Crystal record: TiAgCu (I4mm)

This crystal was derived from ZrAgCu (Imm2) by replacing Zr by Ti.

Structure relaxed by r2SCAN in a DFT program. Relaxed separately: the hybrid HSE06 and PBEsol.

Computing times, on virtual CPUs of a shared AMD EPYC server
Method | k-points | One run
r2SCAN | 11×11×11 | 79 s on 1 CPU
PBEsol | 11×11×11 | 43 s on 1 CPU
r2SCAN (second run) | 11×11×11 | 43 s on 1 CPU
HSE06 | 9×9×9 | 62 s on 6 CPUs
PBEsol+DMFT (w2dynamics) | 18×18×18 | not given
One run is the wall time to compute the 3-atom cell from scratch, at fixed geometry with those k-points, plus any analysis of its bands, orbitals and charges, which differs between methods. DMFT's k-points and times are for primitive cells, which can have fewer atoms, and one run covers its bands and all the iterations of its loop.

r2SCAN tends to overstate a metal's moments. The plasma energy is the unscreened one, from the bands' slopes on the Fermi surface, which was sampled on a fine grid of its own, and not on the k-mesh. It is not the plasmon's energy, which is shifted by transitions between bands. Among metals that have been measured, Drude fits to optical data mostly come within 10% of such values for simple and noble metals. They are up to about 40% lower for transition metals and their compounds, and lower still for strongly correlated ones. The mean over directions is a root mean square. HSE06 tends to make a metal's bands too wide and its moments too large, so a GGA is often nearer to measurement. The spins were started parallel, and another order may lie lower.

data_TiAgCu
_symmetry_space_group_name_H-M 'I4mm'
_symmetry_Int_Tables_number 107
_cell_length_a 3.243
_cell_length_b 3.243
_cell_length_c 8.589
_cell_angle_alpha 90
_cell_angle_beta 90
_cell_angle_gamma 90
loop_
_atom_site_label
_atom_site_fract_x
_atom_site_fract_y
_atom_site_fract_z
Cu1 0 0 0.6582
Ti1 0 0 0.0024
Ag1 0 0 0.3206

At 0 K, r2SCAN finds no imaginary vibration at the zone centre, though PBEsol finds almost no stiffness against one strain.

Property | r2SCAN | HSE06 | PBEsol
Formation energy (eV/atom) | 0.007 | 0.028 | −0.020
Spin moment per atom (μB) | 0.21 | 0.21 | 0.11
Volume per atom (Å³) | 15.06 | 15.29 | 14.70
Drude plasma energy (mean over directions), in eV | 3.46 | n/a | 2.65

It has no band gap in r2SCAN, and the states at the Fermi level are mainly Ti d. It has none in HSE06 either. The force field EAM has no result, as it relaxes the crystal to another structure. Dynamical mean-field theory (PBEsol+DMFT in w2dynamics; U = 3.7 eV and J = 0.57 eV on Ti d) describes the paramagnet at 600 K. Such results depend on U and J. The paramagnet is a metal whose quasiparticles are damped, so its mass enhancement is rough. It has a mass enhancement of 1.6 and no large unscreened d moment.